Computed properties of TaNiAl (Cmmm)

This crystal was modelled from TaCoAl (Cmmm; itself made from TiAl2 by substitution) by replacing Co by Ni.

PBEsol: plane-wave DFT (Quantum ESPRESSO), gave the structure
MACE-MPA-0: machine-learned potential, relaxed for itself

Computing times, on virtual CPUs of a shared server
Method | k-points | One run
PBEsol (Quantum ESPRESSO) | 10×10×10 | 3.6 min on 8 CPUs
MACE-MPA-0 | n/a | under 1 s on 1 CPU
One run is the wall time to compute the 6-atom cell from scratch, at fixed geometry with those k-points, plus any analysis of its bands, orbitals and charges, which differs between methods.

A machine-learned potential finds that this structure, once disturbed, distorts and gains at least 17 meV per atom. The density of states is a broadened average over interpolated bands, and can be 20% or more from the value at the Fermi level itself. The properties listed below are for a state with no moment on Ni.

data_TaNiAl
_symmetry_space_group_name_H-M 'Cmmm'
_symmetry_Int_Tables_number 65
_cell_length_a 3.754
_cell_length_b 11.886
_cell_length_c 3.8
_cell_angle_alpha 90
_cell_angle_beta 90
_cell_angle_gamma 90
loop_
_atom_site_label
_atom_site_fract_x
_atom_site_fract_y
_atom_site_fract_z
Al1 0 0.5 0
Al2 0 0 0.5
Ni1 0 0.3354 0.5
Ta1 0 0.1668 0

Method | Formation energy (eV/atom) | Volume per atom (Å³) | Bulk modulus (GPa) | Density of states at E_F (states/eV per atom)
PBEsol | −0.246 | 14.13 | n/a | 0.78
MACE-MPA-0 | −0.257 | 14.47 | 165 | n/a

It has no band gap in PBEsol, and the states at the Fermi level are mainly Ni d and Ta d. The force field EAM has no result, as it relaxes the crystal to another structure.

At 0 K, MACE-MPA-0 finds it unstable, with imaginary vibration in a supercell of 48 atoms (down to 70i cm⁻¹).